Relaxed structures: Mg2Ir2Ga

One point defect at a time was put into Mg2Ir2Ga: Mg vacancy; Ga-on-Mg antisite; Ga vacancy. The perfect cell has 40 atoms. Its lattice was held, and the atoms relaxed.

Mg2Ir2Ga (P4/mbm), relaxed in r2SCAN:
{"group": "P4/mbm", "cell": {"a": 6.329, "c": 4.179}, "sites": [["Ga", "2b", 0, 0, 0.5], ["Ir", "4h", 0.1402, 0.6402, 0.5], ["Mg", "4g", 0.1646, 0.3354, 0]]}

Mg2Ir2Ga (P4/mbm), relaxed in PBEsol:
{"group": "P4/mbm", "cell": {"a": 6.315, "c": 4.172}, "sites": [["Ga", "2b", 0, 0, 0.5], ["Ir", "4h", 0.1403, 0.6403, 0.5], ["Mg", "4g", 0.1645, 0.3355, 0]]}

A neutral Mg vacancy in Mg2Ir2Ga (P4/mbm), 40-atom cell, relaxed in r2SCAN:
{"group": "Imm2", "cell": {"a": 8.951, "b": 16.715, "c": 8.951}, "sites": [["Ga", "8e", 0.2463, 0.1229, 0.7476], ["Ga", "8e", 0.2497, 0.3754, 0.7495], ["Ir", "4d", 0, 0.1238, 0.1422], ["Ir", "4d", 0, 0.1274, 0.8624], ["Ir", "4d", 0, 0.376, 0.1415], ["Ir", "4d", 0, 0.3762, 0.861], ["Ir", "8e", 0.1394, 0.1285, 0.498], ["Ir", "8e", 0.1408, 0.3761, 0.498], ["Mg", "2a", 0, 0, 0.3557], ["Mg", "2b", 0, 0.5, 0.3355], ["Mg", "2b", 0, 0.5, 0.6643], ["Mg", "4c", 0.163, 0, 0.9968], ["Mg", "4c", 0.1692, 0.5, 0.0044], ["Mg", "4d", 0, 0.2506, 0.3342], ["Mg", "4d", 0, 0.2513, 0.665], ["Mg", "8e", 0.1638, 0.2492, 0.9981]]}

A neutral Mg vacancy in Mg2Ir2Ga (P4/mbm), 40-atom cell, relaxed in PBEsol:
{"group": "Imm2", "cell": {"a": 8.93, "b": 16.688, "c": 8.93}, "sites": [["Ga", "8e", 0.2464, 0.1226, 0.7476], ["Ga", "8e", 0.2497, 0.3755, 0.7496], ["Ir", "4d", 0, 0.1237, 0.142], ["Ir", "4d", 0, 0.127, 0.8619], ["Ir", "4d", 0, 0.376, 0.1416], ["Ir", "4d", 0, 0.3762, 0.8611], ["Ir", "8e", 0.1394, 0.1284, 0.4982], ["Ir", "8e", 0.1408, 0.3761, 0.498], ["Mg", "2a", 0, 0, 0.3557], ["Mg", "2b", 0, 0.5, 0.3357], ["Mg", "2b", 0, 0.5, 0.6643], ["Mg", "4c", 0.1629, 0, 0.9967], ["Mg", "4c", 0.1692, 0.5, 0.0042], ["Mg", "4d", 0, 0.2506, 0.3342], ["Mg", "4d", 0, 0.2512, 0.665], ["Mg", "8e", 0.1638, 0.2492, 0.9982]]}

A neutral Ga-on-Mg antisite in Mg2Ir2Ga (P4/mbm), 40-atom cell, relaxed in r2SCAN:
{"group": "Imm2", "cell": {"a": 8.951, "b": 16.715, "c": 8.951}, "sites": [["Ga", "2a", 0, 0, 0.6577], ["Ga", "8e", 0.2448, 0.3743, 0.2532], ["Ga", "8e", 0.2468, 0.1252, 0.2525], ["Ir", "4d", 0, 0.1178, 0.8485], ["Ir", "4d", 0, 0.1237, 0.1317], ["Ir", "4d", 0, 0.3746, 0.857], ["Ir", "4d", 0, 0.375, 0.1374], ["Ir", "8e", 0.1399, 0.3741, 0.5039], ["Ir", "8e", 0.1412, 0.1227, 0.5049], ["Mg", "2a", 0, 0, 0.3346], ["Mg", "2b", 0, 0.5, 0.337], ["Mg", "2b", 0, 0.5, 0.6653], ["Mg", "4c", 0.1633, 0.5, 0.9997], ["Mg", "4c", 0.1674, 0, 0.0001], ["Mg", "4d", 0, 0.248, 0.336], ["Mg", "4d", 0, 0.2485, 0.6656], ["Mg", "8e", 0.1639, 0.2497, 0.9989]]}

A neutral Ga-on-Mg antisite in Mg2Ir2Ga (P4/mbm), 40-atom cell, relaxed in PBEsol:
{"group": "Imm2", "cell": {"a": 8.93, "b": 16.688, "c": 8.93}, "sites": [["Ga", "2a", 0, 0, 0.6569], ["Ga", "8e", 0.2445, 0.3743, 0.2536], ["Ga", "8e", 0.2463, 0.1252, 0.2528], ["Ir", "4d", 0, 0.1176, 0.8479], ["Ir", "4d", 0, 0.1239, 0.1311], ["Ir", "4d", 0, 0.3745, 0.8564], ["Ir", "4d", 0, 0.3749, 0.137], ["Ir", "8e", 0.14, 0.3741, 0.5044], ["Ir", "8e", 0.1412, 0.1224, 0.5056], ["Mg", "2a", 0, 0, 0.3338], ["Mg", "2b", 0, 0.5, 0.3369], ["Mg", "2b", 0, 0.5, 0.6654], ["Mg", "4c", 0.163, 0.5, 0.9996], ["Mg", "4c", 0.1674, 0, 0.9999], ["Mg", "4d", 0, 0.2479, 0.336], ["Mg", "4d", 0, 0.2484, 0.6656], ["Mg", "8e", 0.164, 0.2498, 0.9987]]}

A neutral Ga vacancy in Mg2Ir2Ga (P4/mbm), 40-atom cell, relaxed in r2SCAN:
{"group": "I4/m", "cell": {"a": 8.951, "c": 16.715}, "sites": [["Ga", "2b", 0, 0, 0.5], ["Ga", "4c", 0, 0.5, 0], ["Ga", "4d", 0, 0.5, 0.25], ["Ga", "4e", 0, 0, 0.2535], ["Ir", "8h", 0.0998, 0.7564, 0], ["Ir", "8h", 0.1183, 0.7475, 0.5], ["Ir", "16i", 0.1102, 0.7499, 0.2509], ["Mg", "16i", 0.0849, 0.2407, 0.1244], ["Mg", "16i", 0.0853, 0.2546, 0.3782]]}

A neutral Ga vacancy in Mg2Ir2Ga (P4/mbm), 40-atom cell, relaxed in PBEsol:
{"group": "I4/m", "cell": {"a": 8.93, "c": 16.688}, "sites": [["Ga", "2b", 0, 0, 0.5], ["Ga", "4c", 0, 0.5, 0], ["Ga", "4d", 0, 0.5, 0.25], ["Ga", "4e", 0, 0, 0.258], ["Ir", "8h", 0.0781, 0.7726, 0], ["Ir", "8h", 0.1307, 0.7458, 0.5], ["Ir", "16i", 0.1099, 0.75, 0.2525], ["Mg", "16i", 0.0837, 0.259, 0.3812], ["Mg", "16i", 0.0885, 0.2391, 0.1279]]}
